Relaxed structures: Bi2S3

A uniaxial stress strained Bi2S3 along [001]. Positive strain is tensile. The atoms and the rest of the lattice relaxed, so that the only stress is the imposed one.

Bi2S3 (Pnma), relaxed in optB88-vdW (VASP):
{"group": "Pnma", "cell": {"a": 11.374, "b": 4.022, "c": 11.128}, "sites": [["Bi", "4c", 0.009, 0.25, 0.1743], ["Bi", "4c", 0.1631, 0.75, 0.4672], ["S", "4c", 0.0502, 0.25, 0.6298], ["S", "4c", 0.1222, 0.75, 0.0567], ["S", "4c", 0.2164, 0.25, 0.3054]]}

Bi2S3 (Pnma), relaxed in SCAN+rVV10 (VASP):
{"group": "Pnma", "cell": {"a": 11.373, "b": 3.98, "c": 11.095}, "sites": [["Bi", "4c", 0.0133, 0.25, 0.1741], ["Bi", "4c", 0.1602, 0.75, 0.4663], ["S", "4c", 0.0499, 0.25, 0.6291], ["S", "4c", 0.1222, 0.75, 0.057], ["S", "4c", 0.2142, 0.25, 0.3065]]}

Bi2S3 (Pnma), relaxed in r2SCAN+D3(BJ)-ATM (our DFT code):
{"group": "Pnma", "cell": {"a": 11.408, "b": 3.986, "c": 11.095}, "sites": [["Bi", "4c", 0.0149, 0.25, 0.1744], ["Bi", "4c", 0.1597, 0.75, 0.4673], ["S", "4c", 0.0487, 0.25, 0.6285], ["S", "4c", 0.1216, 0.75, 0.0571], ["S", "4c", 0.2133, 0.25, 0.3074]]}

Bi2S3 (Pnma), -0.8% uniaxial strain along [001], relaxed in r2SCAN+D3(BJ) (our DFT code):
{"group": "Pnma", "cell": {"a": 11.384, "b": 3.989, "c": 10.985}, "sites": [["Bi", "4c", 0.0131, 0.25, 0.1742], ["Bi", "4c", 0.161, 0.75, 0.4675], ["S", "4c", 0.0485, 0.25, 0.6289], ["S", "4c", 0.1217, 0.75, 0.0571], ["S", "4c", 0.214, 0.25, 0.3064]]}

Bi2S3 (Pnma), -0.8% uniaxial strain along [001], relaxed in rVV10 (our DFT code):
{"group": "Pnma", "cell": {"a": 11.464, "b": 4.064, "c": 11.13}, "sites": [["Bi", "4c", 0.0093, 0.25, 0.1737], ["Bi", "4c", 0.1627, 0.75, 0.4664], ["S", "4c", 0.0501, 0.25, 0.6301], ["S", "4c", 0.1219, 0.75, 0.057], ["S", "4c", 0.2167, 0.25, 0.3053]]}

Bi2S3 (Pnma), -0.8% uniaxial strain along [001], relaxed in r2SCAN+D3(BJ)-ATM (our DFT code):
{"group": "Pnma", "cell": {"a": 11.437, "b": 3.993, "c": 11.008}, "sites": [["Bi", "4c", 0.0142, 0.25, 0.1741], ["Bi", "4c", 0.1601, 0.75, 0.4675], ["S", "4c", 0.0482, 0.25, 0.6289], ["S", "4c", 0.1217, 0.75, 0.0569], ["S", "4c", 0.2134, 0.25, 0.3068]]}

Bi2S3 (Pnma), -0.8% uniaxial strain along [001], relaxed in HSE06+D3(BJ) (our DFT code):
{"group": "Pnma", "cell": {"a": 11.041, "b": 3.942, "c": 10.805}, "sites": [["Bi", "4c", 0.0083, 0.25, 0.1758], ["Bi", "4c", 0.1663, 0.75, 0.4688], ["S", "4c", 0.0492, 0.25, 0.6284], ["S", "4c", 0.1222, 0.75, 0.0583], ["S", "4c", 0.2176, 0.25, 0.3047]]}

Bi2S3 (Pnma), -0.8% uniaxial strain along [001], relaxed in LDA (CP2K):
{"group": "Pnma", "cell": {"a": 11.155, "b": 3.965, "c": 10.8}, "sites": [["Bi", "4c", 0.0065, 0.25, 0.174], ["Bi", "4c", 0.1647, 0.75, 0.4675], ["S", "4c", 0.0505, 0.25, 0.6304], ["S", "4c", 0.1241, 0.75, 0.057], ["S", "4c", 0.2183, 0.25, 0.3035]]}

Bi2S3 (Pnma), -1.6% uniaxial strain along [001], relaxed in r2SCAN+D3(BJ) (our DFT code):
{"group": "Pnma", "cell": {"a": 11.414, "b": 3.997, "c": 10.897}, "sites": [["Bi", "4c", 0.0125, 0.25, 0.1741], ["Bi", "4c", 0.1615, 0.75, 0.4678], ["S", "4c", 0.048, 0.25, 0.6292], ["S", "4c", 0.1218, 0.75, 0.057], ["S", "4c", 0.2141, 0.25, 0.3059]]}

Bi2S3 (Pnma), -1.6% uniaxial strain along [001], relaxed in rVV10 (our DFT code):
{"group": "Pnma", "cell": {"a": 11.498, "b": 4.072, "c": 11.04}, "sites": [["Bi", "4c", 0.0088, 0.25, 0.1736], ["Bi", "4c", 0.1631, 0.75, 0.4665], ["S", "4c", 0.0496, 0.25, 0.6303], ["S", "4c", 0.1221, 0.75, 0.0569], ["S", "4c", 0.2167, 0.25, 0.3047]]}

Bi2S3 (Pnma), -1.6% uniaxial strain along [001], relaxed in r2SCAN+D3(BJ)-ATM (our DFT code):
{"group": "Pnma", "cell": {"a": 11.469, "b": 4.0, "c": 10.919}, "sites": [["Bi", "4c", 0.0137, 0.25, 0.174], ["Bi", "4c", 0.1605, 0.75, 0.4677], ["S", "4c", 0.0477, 0.25, 0.6292], ["S", "4c", 0.1218, 0.75, 0.0567], ["S", "4c", 0.2134, 0.25, 0.3063]]}

Bi2S3 (Pnma), -1.6% uniaxial strain along [001], relaxed in HSE06+D3(BJ) (our DFT code):
{"group": "Pnma", "cell": {"a": 11.067, "b": 3.95, "c": 10.718}, "sites": [["Bi", "4c", 0.0076, 0.25, 0.1756], ["Bi", "4c", 0.1668, 0.75, 0.4691], ["S", "4c", 0.0488, 0.25, 0.6285], ["S", "4c", 0.1224, 0.75, 0.0583], ["S", "4c", 0.2177, 0.25, 0.3041]]}

Bi2S3 (Pnma), -1.6% uniaxial strain along [001], relaxed in LDA (CP2K):
{"group": "Pnma", "cell": {"a": 11.185, "b": 3.973, "c": 10.713}, "sites": [["Bi", "4c", 0.0061, 0.25, 0.1741], ["Bi", "4c", 0.1652, 0.75, 0.4678], ["S", "4c", 0.0501, 0.25, 0.6303], ["S", "4c", 0.1243, 0.75, 0.0572], ["S", "4c", 0.2183, 0.25, 0.3028]]}

Bi2S3 (Pnma), -2.4% uniaxial strain along [001], relaxed in r2SCAN+D3(BJ) (our DFT code):
{"group": "Pnma", "cell": {"a": 11.444, "b": 4.005, "c": 10.808}, "sites": [["Bi", "4c", 0.012, 0.25, 0.174], ["Bi", "4c", 0.1619, 0.75, 0.468], ["S", "4c", 0.0475, 0.25, 0.6294], ["S", "4c", 0.1219, 0.75, 0.0569], ["S", "4c", 0.2142, 0.25, 0.3054]]}

Bi2S3 (Pnma), -2.4% uniaxial strain along [001], relaxed in rVV10 (our DFT code):
{"group": "Pnma", "cell": {"a": 11.535, "b": 4.079, "c": 10.95}, "sites": [["Bi", "4c", 0.0084, 0.25, 0.1736], ["Bi", "4c", 0.1636, 0.75, 0.4668], ["S", "4c", 0.0491, 0.25, 0.6304], ["S", "4c", 0.1222, 0.75, 0.0569], ["S", "4c", 0.2167, 0.25, 0.304]]}

Bi2S3 (Pnma), -2.4% uniaxial strain along [001], relaxed in optB88-vdW (VASP):
{"group": "Pnma", "cell": {"a": 11.473, "b": 4.045, "c": 10.861}, "sites": [["Bi", "4c", 0.0077, 0.25, 0.1741], ["Bi", "4c", 0.1645, 0.75, 0.4678], ["S", "4c", 0.0487, 0.25, 0.6302], ["S", "4c", 0.1227, 0.75, 0.0567], ["S", "4c", 0.2166, 0.25, 0.3036]]}

Bi2S3 (Pnma), -2.4% uniaxial strain along [001], relaxed in SCAN+rVV10 (VASP):
{"group": "Pnma", "cell": {"a": 11.507, "b": 4.002, "c": 10.829}, "sites": [["Bi", "4c", 0.0132, 0.25, 0.1736], ["Bi", "4c", 0.161, 0.75, 0.4677], ["S", "4c", 0.0474, 0.25, 0.6303], ["S", "4c", 0.1229, 0.75, 0.0562], ["S", "4c", 0.2142, 0.25, 0.3057]]}

Bi2S3 (Pnma), -2.4% uniaxial strain along [001], relaxed in r2SCAN+D3(BJ)-ATM (our DFT code):
{"group": "Pnma", "cell": {"a": 11.501, "b": 4.008, "c": 10.83}, "sites": [["Bi", "4c", 0.0132, 0.25, 0.1738], ["Bi", "4c", 0.1609, 0.75, 0.4679], ["S", "4c", 0.0472, 0.25, 0.6294], ["S", "4c", 0.1219, 0.75, 0.0566], ["S", "4c", 0.2135, 0.25, 0.3058]]}

Bi2S3 (Pnma), -2.4% uniaxial strain along [001], relaxed in HSE06+D3(BJ) (our DFT code):
{"group": "Pnma", "cell": {"a": 11.092, "b": 3.958, "c": 10.631}, "sites": [["Bi", "4c", 0.0069, 0.25, 0.1756], ["Bi", "4c", 0.1674, 0.75, 0.4693], ["S", "4c", 0.0485, 0.25, 0.6286], ["S", "4c", 0.1225, 0.75, 0.0584], ["S", "4c", 0.2179, 0.25, 0.3035]]}

Bi2S3 (Pnma), -2.4% uniaxial strain along [001], relaxed in LDA (CP2K):
{"group": "Pnma", "cell": {"a": 11.215, "b": 3.982, "c": 10.626}, "sites": [["Bi", "4c", 0.0057, 0.25, 0.1741], ["Bi", "4c", 0.1658, 0.75, 0.468], ["S", "4c", 0.0497, 0.25, 0.6304], ["S", "4c", 0.1245, 0.75, 0.0574], ["S", "4c", 0.2184, 0.25, 0.3021]]}

Bi2S3 (Pnma), -2.4% uniaxial strain along [001], other dimensions held, relaxed in r2SCAN+D3(BJ) (our DFT code):
{"group": "Pnma", "cell": {"a": 11.358, "b": 3.982, "c": 10.808}, "sites": [["Bi", "4c", 0.0104, 0.25, 0.1744], ["Bi", "4c", 0.1634, 0.75, 0.4681], ["S", "4c", 0.0479, 0.25, 0.6293], ["S", "4c", 0.1223, 0.75, 0.057], ["S", "4c", 0.2153, 0.25, 0.3046]]}

Bi2S3 (Pnma), -2.4% uniaxial strain along [001], other dimensions held, relaxed in rVV10 (our DFT code):
{"group": "Pnma", "cell": {"a": 11.429, "b": 4.057, "c": 10.95}, "sites": [["Bi", "4c", 0.0063, 0.25, 0.1739], ["Bi", "4c", 0.1652, 0.75, 0.4669], ["S", "4c", 0.0496, 0.25, 0.6303], ["S", "4c", 0.1225, 0.75, 0.0572], ["S", "4c", 0.2179, 0.25, 0.3033]]}

Bi2S3 (Pnma), -2.4% uniaxial strain along [001], other dimensions held, relaxed in r2SCAN+D3(BJ)-ATM (our DFT code):
{"group": "Pnma", "cell": {"a": 11.407, "b": 3.986, "c": 10.83}, "sites": [["Bi", "4c", 0.0116, 0.25, 0.1742], ["Bi", "4c", 0.1625, 0.75, 0.468], ["S", "4c", 0.0476, 0.25, 0.6293], ["S", "4c", 0.1222, 0.75, 0.0567], ["S", "4c", 0.2147, 0.25, 0.305]]}

Bi2S3 (Pnma), -2.4% uniaxial strain along [001], other dimensions held, relaxed in HSE06+D3(BJ) (our DFT code):
{"group": "Pnma", "cell": {"a": 11.025, "b": 3.933, "c": 10.631}, "sites": [["Bi", "4c", 0.0056, 0.25, 0.176], ["Bi", "4c", 0.1687, 0.75, 0.4695], ["S", "4c", 0.0486, 0.25, 0.6286], ["S", "4c", 0.1229, 0.75, 0.0583], ["S", "4c", 0.2188, 0.25, 0.3027]]}

Bi2S3 (Pnma), -2.4% uniaxial strain along [001], other dimensions held, relaxed in LDA (CP2K):
{"group": "Pnma", "cell": {"a": 11.129, "b": 3.956, "c": 10.626}, "sites": [["Bi", "4c", 0.0037, 0.25, 0.1742], ["Bi", "4c", 0.1672, 0.75, 0.4678], ["S", "4c", 0.0503, 0.25, 0.6303], ["S", "4c", 0.1248, 0.75, 0.0576], ["S", "4c", 0.2194, 0.25, 0.301]]}
